Relaxed structures: BaNiGa2

Films of BaNiGa2 with (001) faces were cut to different thicknesses. Each has the bulk's composition, and bare surfaces. Indices refer to the conventional cell of the ordered crystal (Cmcm). The in-plane lattice was held at the bulk's, and all atoms relaxed.

The (001) surface of BaNiGa2 (Cmcm), 3.5 Å film, relaxed in r2SCAN:
4
Lattice="6.3727 0.0313 0 -1.3319 3.8678 0 0 0 15.6701" pbc="T T F"
Ga 3.586 1.235 6.64
Ba 0.491 0.169 7.835
Ni 2.481 3.018 7.835
Ga 3.586 1.235 9.03

The (001) surface of BaNiGa2 (Cmcm), 3.5 Å film, relaxed in PBEsol:
4
Lattice="6.2425 0.0019 0 -1.3225 3.8402 0 0 0 15.6701" pbc="T T F"
Ga 3.509 1.208 6.618
Ba 0.461 0.159 7.835
Ni 2.432 2.985 7.835
Ga 3.509 1.208 9.052

The (001) surface of BaNiGa2 (Cmcm), 7.1 Å film, relaxed in r2SCAN:
8
Lattice="6.3727 0.0313 0 -1.3319 3.8678 0 0 0 19.202" pbc="T T F"
Ga 3.678 1.267 6.769
Ba 0.565 0.195 7.543
Ni 2.583 3.053 7.841
Ga 3.601 1.24 9.316
Ga 1.44 2.659 9.886
Ni 2.458 0.846 11.361
Ba 4.476 3.705 11.659
Ga 1.363 2.632 12.433

The (001) surface of BaNiGa2 (Cmcm), 7.1 Å film, relaxed in PBEsol:
8
Lattice="6.2425 0.0019 0 -1.3225 3.8402 0 0 0 19.202" pbc="T T F"
Ga 3.579 1.233 6.749
Ba 0.532 0.183 7.586
Ni 2.503 3.01 7.84
Ga 3.56 1.226 9.318
Ga 1.36 2.616 9.884
Ni 2.417 0.832 11.362
Ba 4.388 3.659 11.616
Ga 1.341 2.61 12.453

The (001) surface of BaNiGa2 (Cmcm), 10.6 Å film, relaxed in r2SCAN:
12
Lattice="6.3727 0.0313 0 -1.3319 3.8678 0 0 0 22.734" pbc="T T F"
Ga 3.82 1.316 6.816
Ba 0.642 0.221 7.378
Ni 2.569 3.048 7.918
Ga 3.397 1.17 9.27
Ga 1.297 2.61 10.009
Ni 2.391 0.823 11.367
Ba 4.463 3.7 11.367
Ga 1.297 2.61 12.724
Ga 3.397 1.17 13.464
Ni 2.569 3.048 14.816
Ba 0.642 0.221 15.356
Ga 3.82 1.316 15.918

The (001) surface of BaNiGa2 (Cmcm), 10.6 Å film, relaxed in PBEsol:
12
Lattice="6.2425 0.0019 0 -1.3225 3.8402 0 0 0 22.734" pbc="T T F"
Ga 3.606 1.242 6.724
Ba 0.537 0.185 7.562
Ni 2.506 3.011 7.876
Ga 3.44 1.185 9.265
Ga 1.292 2.593 9.998
Ni 2.422 0.834 11.367
Ba 4.407 3.665 11.367
Ga 1.292 2.593 12.736
Ga 3.44 1.185 13.469
Ni 2.506 3.011 14.858
Ba 0.537 0.185 15.172
Ga 3.606 1.242 16.01

The (001) surface of BaNiGa2 (Cmcm), 14.1 Å film, relaxed in r2SCAN:
16
Lattice="6.3727 0.0313 0 -1.3319 3.8678 0 0 0 26.2659" pbc="T T F"
Ga 3.936 1.356 6.842
Ba 0.746 0.257 7.282
Ni 2.606 3.06 7.909
Ga 3.426 1.18 9.282
Ga 1.369 2.635 10
Ba 4.549 3.73 11.282
Ni 2.498 0.86 11.427
Ga 1.449 2.662 12.687
Ga 3.591 1.237 13.579
Ni 2.543 3.039 14.838
Ba 0.491 0.169 14.984
Ga 3.672 1.264 16.266
Ga 1.614 2.719 16.984
Ni 2.435 0.839 18.357
Ba 4.294 3.642 18.984
Ga 1.104 2.544 19.424

The (001) surface of BaNiGa2 (Cmcm), 14.1 Å film, relaxed in PBEsol:
16
Lattice="6.2425 0.0019 0 -1.3225 3.8402 0 0 0 26.2659" pbc="T T F"
Ga 3.606 1.242 6.737
Ba 0.529 0.182 7.546
Ni 2.498 3.008 7.877
Ga 3.459 1.191 9.284
Ga 1.32 2.603 9.995
Ni 2.465 0.849 11.409
Ba 4.437 3.676 11.353
Ga 1.384 2.624 12.69
Ga 3.536 1.218 13.575
Ba 0.483 0.166 14.913
Ni 2.455 2.993 14.857
Ga 3.6 1.24 16.271
Ga 1.461 2.651 16.982
Ni 2.422 0.834 18.389
Ba 4.391 3.66 18.72
Ga 1.314 2.6 19.529
